Relaxed structures: BeF2

The crystal structure of BeF2 was changed from P3121 to fluorite, P6222 or rutile. The composition was held, and the atoms and the lattice relaxed within each structure's symmetry.

BeF2 (Fm-3m), unstable to distortion according to a learned potential, relaxed in PBE (VASP):
{"group": "Fm-3m", "cell": {"a": 4.567}, "sites": [["Be", "4a", 0, 0, 0], ["F", "8c", 0.25, 0.25, 0.25]]}

BeF2 (P6222), relaxed in PBE (VASP) (doubtful):
{"group": "P6_222", "cell": {"a": 4.922, "c": 5.393}, "sites": [["Be", "3c", 0, 0.5, "2/3"], ["F", "6j", 0.2099, 0.4198, 0.5]]}

BeF2 (P42/mnm), unstable to distortion according to a learned potential, relaxed in PBE (VASP):
{"group": "P4_2/mnm", "cell": {"a": 4.342, "c": 2.539}, "sites": [["Be", "2a", 0, 0, 0], ["F", "4f", 0.1847, 0.8153, 0.5]]}
